Relaxed structures: PtCu3

One point defect at a time was put into PtCu3: Cu vacancy; Pt vacancy; O interstitial. The perfect cell has 32 atoms. Its lattice was held, and the atoms relaxed.

A neutral Cu vacancy in PtCu3 (Pm-3m), 32-atom cell, relaxed in r2SCAN (VASP):
{"group": "P4/mmm", "cell": {"a": 7.376, "c": 7.376}, "sites": [["Cu", "1b", 0, 0, 0.5], ["Cu", "1c", 0.5, 0.5, 0], ["Cu", "1d", 0.5, 0.5, 0.5], ["Cu", "2e", 0, 0.5, 0.5], ["Cu", "2f", 0, 0.5, 0], ["Cu", "8s", 0, 0.2483, 0.2486], ["Cu", "8t", 0.249, 0.5, 0.2493], ["Pt", "4j", 0.2467, 0.2467, 0], ["Pt", "4k", 0.2496, 0.2496, 0.5]]}

A neutral Pt vacancy in PtCu3 (Pm-3m), 32-atom cell, relaxed in r2SCAN (VASP):
{"group": "Pm-3m", "cell": {"a": 7.376}, "sites": [["Cu", "12i", 0, 0.2456, 0.2456], ["Cu", "12j", 0.2492, 0.2492, 0.5], ["Pt", "1b", 0.5, 0.5, 0.5], ["Pt", "3c", 0, 0.5, 0.5], ["Pt", "3d", 0, 0, 0.5]]}

A neutral O interstitial in PtCu3 (Pm-3m), 32-atom cell, relaxed in r2SCAN (VASP):
{"group": "Pm-3m", "cell": {"a": 7.376}, "sites": [["Cu", "6e", 0, 0, 0.274], ["Cu", "6f", 0.2498, 0.5, 0.5], ["Cu", "12h", 0, 0.2545, 0.5], ["O", "1a", 0, 0, 0], ["Pt", "8g", 0.2524, 0.2524, 0.2524]]}
